Relaxed structures: Hf3Co2Si3

In Hf3Co2Si3, a fraction x of the Si atoms was replaced by Ge. Every composition used one cell of 16 atoms with 6 of these sites, and the atoms and the lattice relaxed.

Hf3Co2Si3 (Cmcm), relaxed in r2SCAN (our DFT code):
{"group": "Cmcm", "cell": {"a": 3.801, "b": 9.899, "c": 12.715}, "sites": [["Co", "8f", 0, 0.2793, 0.0797], ["Hf", "4c", 0, 0.1349, 0.75], ["Hf", "8f", 0, 0.4245, 0.6167], ["Si", "4c", 0, 0.1658, 0.25], ["Si", "8f", 0, 0.1102, 0.5422]]}

Hf3Co2Si3 (Cmcm), relaxed in PBEsol (our DFT code):
{"group": "Cmcm", "cell": {"a": 3.787, "b": 9.854, "c": 12.662}, "sites": [["Co", "8f", 0, 0.2792, 0.0812], ["Hf", "4c", 0, 0.1356, 0.75], ["Hf", "8f", 0, 0.425, 0.6167], ["Si", "4c", 0, 0.1647, 0.25], ["Si", "8f", 0, 0.1104, 0.542]]}

Hf3Co2Si3 (Cmcm), relaxed in SOGGA (VASP):
{"group": "Cmcm", "cell": {"a": 3.78, "b": 9.817, "c": 12.642}, "sites": [["Co", "8f", 0, 0.2792, 0.0816], ["Hf", "4c", 0, 0.1359, 0.75], ["Hf", "8f", 0, 0.4247, 0.6163], ["Si", "4c", 0, 0.164, 0.25], ["Si", "8f", 0, 0.1103, 0.5421]]}

Hf3Co2Si3 (Cmcm), relaxed in HSE06 (our DFT code):
{"group": "Cmcm", "cell": {"a": 3.806, "b": 9.871, "c": 12.735}, "sites": [["Co", "8f", 0, 0.2793, 0.0755], ["Hf", "4c", 0, 0.1342, 0.75], ["Hf", "8f", 0, 0.423, 0.6171], ["Si", "4c", 0, 0.1675, 0.25], ["Si", "8f", 0, 0.1106, 0.5434]]}

Hf3Co2Si2Ge (Cmc21), relaxed in PBEsol (our DFT code):
{"group": "Cmc2_1", "cell": {"a": 3.811, "b": 9.892, "c": 12.771}, "sites": [["Co", "4a", 0, 0.2741, 0.413], ["Co", "4a", 0, 0.2804, 0.0867], ["Ge", "4a", 0, 0.108, 0.9584], ["Hf", "4a", 0, 0.1376, 0.7494], ["Hf", "4a", 0, 0.4217, 0.8831], ["Hf", "4a", 0, 0.4278, 0.6174], ["Si", "4a", 0, 0.1162, 0.5431], ["Si", "4a", 0, 0.1616, 0.2488]]}

Hf3Co2Si2Ge (Cmc21), relaxed in SOGGA (VASP):
{"group": "Cmc2_1", "cell": {"a": 3.804, "b": 9.851, "c": 12.749}, "sites": [["Co", "4a", 0, 0.2744, 0.4126], ["Co", "4a", 0, 0.2803, 0.087], ["Ge", "4a", 0, 0.108, 0.9583], ["Hf", "4a", 0, 0.138, 0.7495], ["Hf", "4a", 0, 0.4215, 0.8836], ["Hf", "4a", 0, 0.4274, 0.617], ["Si", "4a", 0, 0.1161, 0.5431], ["Si", "4a", 0, 0.1609, 0.2489]]}

Hf3Co2Si2Ge (Cmc21), relaxed in HSE06 (our DFT code):
{"group": "Cmc2_1", "cell": {"a": 3.825, "b": 9.96, "c": 12.805}, "sites": [["Co", "4a", 0, 0.2725, 0.422], ["Co", "4a", 0, 0.2807, 0.0781], ["Ge", "4a", 0, 0.1063, 0.9563], ["Hf", "4a", 0, 0.1348, 0.7494], ["Hf", "4a", 0, 0.4187, 0.8822], ["Hf", "4a", 0, 0.4255, 0.6184], ["Si", "4a", 0, 0.1143, 0.5452], ["Si", "4a", 0, 0.1676, 0.2484]]}

Hf6Co4Si3Ge3 (Amm2), relaxed in PBEsol (our DFT code):
{"group": "Amm2", "cell": {"a": 12.788, "b": 3.82, "c": 9.927}, "sites": [["Co", "4c", 0.1685, 0, 0.2828], ["Co", "4c", 0.3353, 0, 0.7267], ["Ge", "2a", 0, 0, 0.1611], ["Ge", "4c", 0.2928, 0, 0.108], ["Hf", "2a", 0, 0, 0.8641], ["Hf", "2b", 0.5, 0, 0.1388], ["Hf", "4c", 0.135, 0, 0.573], ["Hf", "4c", 0.3675, 0, 0.4227], ["Si", "2b", 0.5, 0, 0.838], ["Si", "4c", 0.2066, 0, 0.8858]]}

Hf6Co4Si3Ge3 (Amm2), relaxed in SOGGA (VASP):
{"group": "Amm2", "cell": {"a": 12.763, "b": 3.812, "c": 9.885}, "sites": [["Co", "4c", 0.168, 0, 0.2826], ["Co", "4c", 0.3356, 0, 0.7264], ["Ge", "2a", 0, 0, 0.1606], ["Ge", "4c", 0.2929, 0, 0.1079], ["Hf", "2a", 0, 0, 0.8637], ["Hf", "2b", 0.5, 0, 0.1391], ["Hf", "4c", 0.1353, 0, 0.5736], ["Hf", "4c", 0.367, 0, 0.4225], ["Si", "2b", 0.5, 0, 0.8386], ["Si", "4c", 0.2066, 0, 0.886]]}

Hf6Co4Si3Ge3 (Amm2), relaxed in HSE06 (our DFT code):
{"group": "Amm2", "cell": {"a": 12.858, "b": 3.837, "c": 9.971}, "sites": [["Co", "4c", 0.1754, 0, 0.284], ["Co", "4c", 0.3275, 0, 0.7282], ["Ge", "2a", 0, 0, 0.1638], ["Ge", "4c", 0.2948, 0, 0.1073], ["Hf", "2a", 0, 0, 0.8659], ["Hf", "2b", 0.5, 0, 0.1355], ["Hf", "4c", 0.1351, 0, 0.5754], ["Hf", "4c", 0.3688, 0, 0.4197], ["Si", "2b", 0.5, 0, 0.8313], ["Si", "4c", 0.2049, 0, 0.8872]]}

Hf6Co4SiGe5 (Cm), relaxed in PBEsol (our DFT code):
{"group": "Cm", "cell": {"a": 9.818, "b": 3.865, "c": 13.019, "beta": 91.44}, "sites": [["Co", "2a", 0.2079, 0.5, 0.8902], ["Co", "2a", 0.2217, 0.5, 0.5775], ["Co", "2a", 0.2709, 0, 0.4242], ["Co", "2a", "7/24", 0, 0.1092], ["Ge", "2a", 0.1255, 0, 0.9656], ["Ge", "2a", 0.1511, 0, 0.2555], ["Ge", "2a", 0.3483, 0.5, 0.7436], ["Ge", "2a", 0.3739, 0.5, 0.0337], ["Ge", "2a", 0.3921, 0.5, 0.4519], ["Hf", "2a", 0.0725, 0.5, 0.1159], ["Hf", "2a", 0.0791, 0.5, 0.3912], ["Hf", "2a", 0.1406, 0, 0.7528], ["Hf", "2a", 0.3584, 0.5, 0.246], ["Hf", "2a", 0.4253, 0, 0.6095], ["Hf", "2a", 0.4265, 0, 0.8839], ["Si", "2a", 0.1144, 0, 0.5493]]}

Hf6Co4SiGe5 (Cm), relaxed in SOGGA (VASP):
{"group": "Cm", "cell": {"a": 9.779, "b": 3.855, "c": 12.982, "beta": 91.42}, "sites": [["Co", "2a", 0.2083, 0.5, 0.8906], ["Co", "2a", 0.2218, 0.5, 0.5779], ["Co", "2a", 0.2712, 0, 0.4237], ["Co", "2a", 0.2912, 0, 0.1089], ["Ge", "2a", 0.1251, 0, 0.9653], ["Ge", "2a", 0.151, 0, 0.2554], ["Ge", "2a", 0.3483, 0.5, 0.7437], ["Ge", "2a", 0.3742, 0.5, 0.0341], ["Ge", "2a", 0.3923, 0.5, 0.4521], ["Hf", "2a", 0.073, 0.5, 0.1157], ["Hf", "2a", 0.0791, 0.5, 0.3911], ["Hf", "2a", 0.1409, 0, 0.7527], ["Hf", "2a", 0.3581, 0.5, 0.2462], ["Hf", "2a", 0.4251, 0, 0.6096], ["Hf", "2a", 0.426, 0, 0.8841], ["Si", "2a", 0.1142, 0, 0.5491]]}

Hf6Co4SiGe5 (Cm), relaxed in HSE06 (our DFT code):
{"group": "Cm", "cell": {"a": 9.862, "b": 3.881, "c": 13.112, "beta": 91.59}, "sites": [["Co", "2a", 0.2054, 0.5, 0.8871], ["Co", "2a", 0.2222, 0.5, 0.5748], ["Co", "2a", 0.2694, 0, 0.4281], ["Co", "2a", 0.2933, 0, 0.1114], ["Ge", "2a", 0.1277, 0, 0.9674], ["Ge", "2a", 0.1518, 0, 0.2558], ["Ge", "2a", 0.3485, 0.5, 0.7432], ["Ge", "2a", 0.3712, 0.5, 0.0319], ["Ge", "2a", 0.3923, 0.5, 0.45], ["Hf", "2a", 0.0708, 0.5, 0.1162], ["Hf", "2a", 0.0818, 0.5, 0.3931], ["Hf", "2a", 0.1406, 0, 0.7532], ["Hf", "2a", 0.3592, 0.5, 0.2453], ["Hf", "2a", 0.4233, 0, 0.6074], ["Hf", "2a", 0.4279, 0, 0.8841], ["Si", "2a", 0.1147, 0, 0.5512]]}

Hf3Co2Ge3 (Cmcm), relaxed in r2SCAN (our DFT code):
{"group": "Cmcm", "cell": {"a": 3.928, "b": 9.713, "c": 13.253}, "sites": [["Co", "8f", 0, 0.2882, 0.1051], ["Ge", "4c", 0, 0.1434, 0.25], ["Ge", "8f", 0, 0.1267, 0.5382], ["Hf", "4c", 0, 0.1459, 0.75], ["Hf", "8f", 0, 0.4258, 0.6115]]}

Hf3Co2Ge3 (Cmcm), relaxed in PBEsol (our DFT code):
{"group": "Cmcm", "cell": {"a": 3.908, "b": 9.675, "c": 13.168}, "sites": [["Co", "8f", 0, 0.2867, 0.1043], ["Ge", "4c", 0, 0.1428, 0.25], ["Ge", "8f", 0, 0.1259, 0.5384], ["Hf", "4c", 0, 0.1464, 0.75], ["Hf", "8f", 0, 0.4261, 0.6119]]}

Hf3Co2Ge3 (Cmcm), relaxed in SOGGA (VASP):
{"group": "Cmcm", "cell": {"a": 3.897, "b": 9.643, "c": 13.124}, "sites": [["Co", "8f", 0, 0.2864, 0.104], ["Ge", "4c", 0, 0.1431, 0.25], ["Ge", "8f", 0, 0.1254, 0.5386], ["Hf", "4c", 0, 0.1465, 0.75], ["Hf", "8f", 0, 0.4258, 0.6118]]}

Hf3Co2Ge3 (Cmcm), relaxed in HSE06 (our DFT code):
{"group": "Cmcm", "cell": {"a": 3.941, "b": 9.682, "c": 13.262}, "sites": [["Co", "8f", 0, 0.2932, 0.1063], ["Ge", "4c", 0, 0.1456, 0.25], ["Ge", "8f", 0, 0.1287, 0.5366], ["Hf", "4c", 0, 0.1438, 0.75], ["Hf", "8f", 0, 0.4258, 0.6111]]}
